Relaxed structures: HfZrO4

In HfZrO4, every Zr atom was replaced by Ti, V, Sn or Ta. Each began in the structure of HfZrO4, and the atoms and the lattice relaxed within its symmetry.

HfZrO4 (P4/nmm), unstable to distortion according to a learned potential, relaxed in r2SCAN (VASP):
{"group": "P4/nmm", "origin": 2, "cell": {"a": 3.579, "c": 10.127}, "sites": [["Hf", "2c", 0.25, 0.25, 0.624], ["O", "2a", 0.25, 0.75, 0], ["O", "2b", 0.25, 0.75, 0.5], ["O", "4f", 0.25, 0.75, 0.2523], ["Zr", "2c", 0.25, 0.25, 0.126]]}

HfZrO4 (P4/nmm), unstable to distortion according to a learned potential, relaxed in PBEsol (VASP):
{"group": "P4/nmm", "origin": 2, "cell": {"a": 3.566, "c": 10.088}, "sites": [["Hf", "2c", 0.25, 0.25, 0.6242], ["O", "2a", 0.25, 0.75, 0], ["O", "2b", 0.25, 0.75, 0.5], ["O", "4f", 0.25, 0.75, 0.2519], ["Zr", "2c", 0.25, 0.25, 0.1258]]}

HfTiO4 (P4/nmm), unstable to distortion according to a learned potential, relaxed in r2SCAN (VASP):
{"group": "P4/nmm", "origin": 2, "cell": {"a": 3.484, "c": 9.85}, "sites": [["Hf", "2c", 0.25, 0.25, 0.629], ["O", "2a", 0.25, 0.75, 0], ["O", "2b", 0.25, 0.75, 0.5], ["O", "4f", 0.25, 0.75, 0.2427], ["Ti", "2c", 0.25, 0.25, 0.121]]}

HfTiO4 (P4/nmm), unstable to distortion according to a learned potential, relaxed in PBEsol (VASP):
{"group": "P4/nmm", "origin": 2, "cell": {"a": 3.472, "c": 9.818}, "sites": [["Hf", "2c", 0.25, 0.25, 0.6292], ["O", "2a", 0.25, 0.75, 0], ["O", "2b", 0.25, 0.75, 0.5], ["O", "4f", 0.25, 0.75, 0.2423], ["Ti", "2c", 0.25, 0.25, 0.1208]]}

HfVO4 (P4/nmm), spin-polarized, unstable to distortion according to a learned potential, relaxed in PBEsol (VASP):
{"group": "P4/nmm", "origin": 2, "cell": {"a": 3.452, "c": 9.709}, "sites": [["Hf", "2c", 0.25, 0.25, 0.631], ["O", "2a", 0.25, 0.75, 0], ["O", "2b", 0.25, 0.75, 0.5], ["O", "4f", 0.25, 0.75, 0.2387], ["V", "2c", 0.25, 0.25, 0.119]]}

HfSnO4 (P4/nmm), unstable to distortion according to a learned potential, relaxed in r2SCAN (VASP):
{"group": "P4/nmm", "origin": 2, "cell": {"a": 3.576, "c": 10.113}, "sites": [["Hf", "2c", 0.25, 0.25, 0.6239], ["O", "2a", 0.25, 0.75, 0], ["O", "2b", 0.25, 0.75, 0.5], ["O", "4f", 0.25, 0.75, 0.2515], ["Sn", "2c", 0.25, 0.25, 0.1255]]}

HfSnO4 (P4/nmm), unstable to distortion according to a learned potential, relaxed in PBEsol (VASP):
{"group": "P4/nmm", "origin": 2, "cell": {"a": 3.575, "c": 10.111}, "sites": [["Hf", "2c", 0.25, 0.25, 0.6234], ["O", "2a", 0.25, 0.75, 0], ["O", "2b", 0.25, 0.75, 0.5], ["O", "4f", 0.25, 0.75, 0.2524], ["Sn", "2c", 0.25, 0.25, 0.1259]]}

HfTaO4 (P4/nmm), relaxed in PBEsol (VASP):
{"group": "P4/nmm", "origin": 2, "cell": {"a": 3.541, "c": 9.905}, "sites": [["Hf", "2c", 0.25, 0.25, 0.6262], ["O", "2a", 0.25, 0.75, 0], ["O", "2b", 0.25, 0.75, 0.5], ["O", "4f", 0.25, 0.75, 0.2459], ["Ta", "2c", 0.25, 0.25, 0.1233]]}

HfTiO4 (P4/nmm), held on the lattice of HfZrO4, relaxed in r2SCAN (VASP):
{"group": "P4/nmm", "origin": 2, "cell": {"a": 3.58, "c": 10.127}, "sites": [["Hf", "2c", 0.25, 0.25, 0.6284], ["O", "2a", 0.25, 0.75, 0], ["O", "2b", 0.25, 0.75, 0.5], ["O", "4f", 0.25, 0.75, 0.2441], ["Ti", "2c", 0.25, 0.25, 0.1216]]}

HfTiO4 (P4/nmm), held on the lattice of HfZrO4, relaxed in PBEsol (VASP):
{"group": "P4/nmm", "origin": 2, "cell": {"a": 3.566, "c": 10.088}, "sites": [["Hf", "2c", 0.25, 0.25, 0.6286], ["O", "2a", 0.25, 0.75, 0], ["O", "2b", 0.25, 0.75, 0.5], ["O", "4f", 0.25, 0.75, 0.2437], ["Ti", "2c", 0.25, 0.25, 0.1214]]}
